Relaxed structures: AsP5

Sheets with different numbers of layers were taken from layered AsP5, stacked as in the bulk. Each sheet stands free in vacuum, and its atoms and in-plane lattice relaxed.

AsP5 (Cm), relaxed in HSE06+D3 (VASP):
{"group": "Cm", "cell": {"a": 10.766, "b": 3.323, "c": 8.15, "beta": 122.56}, "sites": [["As", "2a", 0.0035, 0, 0.9958], ["P", "2a", 0.0781, 0.5, 0.2282], ["P", "2a", 0.2134, 0, 0.6501], ["P", "2a", 0.245, 0.5, 0.854], ["P", "2a", 0.4028, 0, 0.292], ["P", "2a", 0.469, 0.5, 0.5035]]}

A sheet of AsP5 (Cm), 1 layer, relaxed in HSE06+D3 (VASP):
6
Lattice="7.2563 0.0939 0 -0.8011 3.2218 0 0 0 16.224" pbc="T T F"
As 6.375 3.296 6.62
P 1.037 1.968 7.006
P 4.284 1.065 7.819
P 5.131 2.986 8.613
P 1.226 2.015 9.21
P 2.997 0.745 9.608

A sheet of AsP5 (Cm), 1 layer, relaxed in rev-vdW-DF2 (VASP):
6
Lattice="7.1723 0.0495 0 -0.8121 3.2661 0 0 0 16.224" pbc="T T F"
As 6.287 3.297 6.574
P 1.071 2 6.975
P 4.216 1.048 7.827
P 5.076 2.996 8.634
P 1.145 2.019 9.21
P 2.937 0.73 9.655

A sheet of AsP5 (Cm), 1 layer, relaxed in r2SCAN+D3(BJ) (VASP):
6
Lattice="7.2769 0.0922 0 -0.8043 3.2346 0 0 0 16.224" pbc="T T F"
As 6.396 3.308 6.61
P 1.038 1.975 7
P 4.297 1.068 7.827
P 5.148 2.997 8.615
P 1.23 2.023 9.209
P 2.998 0.745 9.614

A sheet of AsP5 (Cm), 2 layers, relaxed in HSE06+D3 (VASP):
12
Lattice="7.1938 0.0775 0 -0.8015 3.2234 0 0 0 21.4295" pbc="T T F"
As 6.239 3.263 6.529
P 0.961 1.95 6.924
P 4.154 1.033 7.764
P 5.013 2.958 8.532
P 1.113 1.988 9.133
P 2.877 0.715 9.564
As 5.931 1.475 11.876
P 0.647 0.161 12.299
P 3.03 2.465 13.091
P 4.686 1.165 13.868
P 0.801 0.199 14.504
P 1.771 2.152 14.901

A sheet of AsP5 (Cm), 2 layers, relaxed in rev-vdW-DF2 (VASP):
12
Lattice="7.0746 0.0185 0 -0.8153 3.2786 0 0 0 21.4295" pbc="T T F"
As 6.173 3.276 6.549
P 1.052 2.002 6.961
P 4.119 1.024 7.88
P 4.999 2.984 8.64
P 1.06 2.004 9.205
P 2.836 0.705 9.717
As 5.804 1.443 11.723
P 0.662 0.165 12.221
P 2.86 2.452 12.99
P 4.55 1.131 13.76
P 0.672 0.167 14.458
P 1.658 2.153 14.879

A sheet of AsP5 (Cm), 2 layers, relaxed in r2SCAN+D3(BJ) (VASP):
12
Lattice="7.2004 0.0706 0 -0.8055 3.2393 0 0 0 21.4295" pbc="T T F"
As 6.289 3.284 6.55
P 1.005 1.97 6.949
P 4.202 1.045 7.821
P 5.067 2.98 8.574
P 1.148 2.005 9.166
P 2.905 0.722 9.616
As 5.905 1.468 11.822
P 0.611 0.152 12.266
P 2.98 2.461 13.052
P 4.645 1.155 13.818
P 0.758 0.188 14.477
P 1.723 2.148 14.874

A sheet of AsP5 (Cm), 3 layers, relaxed in HSE06+D3 (VASP):
18
Lattice="7.1754 0.0727 0 -0.8016 3.2238 0 0 0 26.635" pbc="T T F"
As 6.162 3.244 6.453
P 0.901 1.936 6.85
P 4.081 1.015 7.696
P 4.941 2.94 8.46
P 1.043 1.971 9.059
P 2.805 0.698 9.496
As 5.837 1.451 11.794
P 0.57 0.142 12.221
P 2.932 2.441 13.033
P 4.598 1.143 13.791
P 0.711 0.177 14.428
P 1.675 2.128 14.849
As 4.704 2.881 17.148
P 6.612 1.644 17.578
P 2.606 0.648 18.367
P 3.462 2.572 19.141
P 6.757 1.68 19.783
P 1.352 0.336 20.18

A sheet of AsP5 (Cm), 3 layers, relaxed in rev-vdW-DF2 (VASP):
18
Lattice="7.0489 0.0102 0 -0.8162 3.2823 0 0 0 26.635" pbc="T T F"
As 6.152 3.272 6.542
P 1.057 2.005 6.954
P 4.105 1.021 7.881
P 4.984 2.982 8.637
P 1.048 2.003 9.198
P 2.823 0.702 9.717
As 5.752 1.43 11.72
P 0.642 0.16 12.205
P 2.82 2.444 13.048
P 4.526 1.125 13.786
P 0.621 0.154 14.447
P 1.589 2.138 14.932
As 4.525 2.868 16.921
P 6.454 1.605 17.433
P 2.394 0.595 18.193
P 3.269 2.556 18.956
P 6.448 1.603 19.669
P 1.201 0.299 20.089

A sheet of AsP5 (Cm), 3 layers, relaxed in r2SCAN+D3(BJ) (VASP):
18
Lattice="7.1755 0.0637 0 -0.8058 3.2407 0 0 0 26.635" pbc="T T F"
As 6.261 3.277 6.512
P 1.002 1.97 6.911
P 4.181 1.04 7.794
P 5.047 2.976 8.542
P 1.129 2.001 9.129
P 2.884 0.717 9.588
As 5.844 1.453 11.775
P 0.576 0.143 12.217
P 2.921 2.447 13.046
P 4.598 1.143 13.786
P 0.698 0.174 14.432
P 1.654 2.132 14.868
As 4.621 2.87 17.052
P 6.525 1.622 17.506
P 2.502 0.622 18.288
P 3.362 2.557 19.048
P 6.657 1.655 19.718
P 1.253 0.311 20.115
